Relaxed structures: Mn2ZrTiO6

A uniaxial stress strained Mn2ZrTiO6 along [1-100]. Positive strain is tensile. The atoms and the rest of the lattice relaxed, so that the only stress is the imposed one.

Mn2ZrTiO6 (R3), +0.5% uniaxial strain along [1-100], spin-polarized, relaxed in PBEsol (Quantum ESPRESSO):
10
Lattice="-1.524 -4.7108 2.6144 -1.5238 -4.7089 -2.6107 3.0346 -4.7057 0.0016" pbc="T T T"
O 0.026 -5.935 -1.913
O -1.527 -8.19 -1.067
O 1.69 -8.185 -0.764
Zr -0.015 -12.089 0.002
Mn -0.004 -9.054 -0.001
Mn -0.007 -5.052 0.004
Ti 0.002 -2.071 0.001
O -1.7 -5.935 0.932
O 1.654 -5.929 0.99
O -0.184 -8.186 1.843

Mn2ZrTiO6 (R3), +1% uniaxial strain along [1-100], spin-polarized, relaxed in PBEsol (Quantum ESPRESSO):
10
Lattice="-1.5367 -4.7082 2.6106 -1.5363 -4.7035 -2.6019 3.0447 -4.6969 0.004" pbc="T T T"
O 0.016 -5.931 -1.902
O -1.545 -8.184 -1.057
O 1.694 -8.173 -0.758
Zr -0.032 -12.075 0.006
Mn -0.009 -9.04 -0.002
Mn -0.014 -5.048 0.008
Ti 0.004 -2.068 0.003
O -1.719 -5.93 0.932
O 1.658 -5.918 0.992
O -0.194 -8.176 1.842

Mn2ZrTiO6 (R3), +1.5% uniaxial strain along [1-100], spin-polarized, relaxed in PBEsol (Quantum ESPRESSO):
10
Lattice="-1.5502 -4.7059 2.6067 -1.5496 -4.6985 -2.5929 3.054 -4.6877 0.0064" pbc="T T T"
O 0.006 -5.926 -1.891
O -1.564 -8.178 -1.048
O 1.696 -8.161 -0.752
Zr -0.051 -12.061 0.01
Mn -0.015 -9.025 -0.002
Mn -0.023 -5.044 0.013
Ti 0.005 -2.066 0.004
O -1.739 -5.925 0.932
O 1.661 -5.907 0.994
O -0.204 -8.166 1.841

Mn2ZrTiO6 (R3), +1.5% uniaxial strain along [1-100], other dimensions held, spin-polarized, relaxed in PBEsol (Quantum ESPRESSO):
10
Lattice="-1.5346 -4.7144 2.6188 -1.5346 -4.7144 -2.6188 3.0692 -4.7144 0" pbc="T T T"
O 0.03 -5.952 -1.921
O -1.544 -8.201 -1.068
O 1.72 -8.199 -0.773
Zr -0.008 -12.102 -0.004
Mn 0.005 -9.052 -0.009
Mn -0.003 -5.059 0.003
Ti 0.007 -2.073 0.001
O -1.714 -5.945 0.934
O 1.684 -5.941 0.989
O -0.177 -8.194 1.848
